Relaxed structures: CdS

Hydrostatic pressure was applied to CdS. The atoms and the lattice relaxed at each pressure.

CdS (P63mc), relaxed in PBE (CP2K):
{"group": "P6_3mc", "cell": {"a": 4.224, "c": 6.874}, "sites": [["Cd", "2b", "1/3", "2/3", 0.0002], ["S", "2b", "1/3", "2/3", 0.3768]]}

CdS (P63mc), at 2 GPa, relaxed in PBE (CP2K):
{"group": "P6_3mc", "cell": {"a": 4.174, "c": 6.797}, "sites": [["Cd", "2b", "1/3", "2/3", 0.0003], ["S", "2b", "1/3", "2/3", 0.3767]]}

CdS (P63mc), at 4 GPa, relaxed in PBE (CP2K):
{"group": "P6_3mc", "cell": {"a": 4.131, "c": 6.732}, "sites": [["Cd", "2b", "1/3", "2/3", 0.0005], ["S", "2b", "1/3", "2/3", 0.3765]]}

CdS (P63mc), at 6 GPa, relaxed in PBEsol (VASP):
{"group": "P6_3mc", "cell": {"a": 4.017, "c": 6.551}, "sites": [["Cd", "2b", "1/3", "2/3", 0.0006], ["S", "2b", "1/3", "2/3", 0.3764]]}

CdS (P63mc), at 6 GPa, relaxed in PBE (CP2K):
{"group": "P6_3mc", "cell": {"a": 4.091, "c": 6.676}, "sites": [["Cd", "2b", "1/3", "2/3", 0.0007], ["S", "2b", "1/3", "2/3", 0.3763]]}
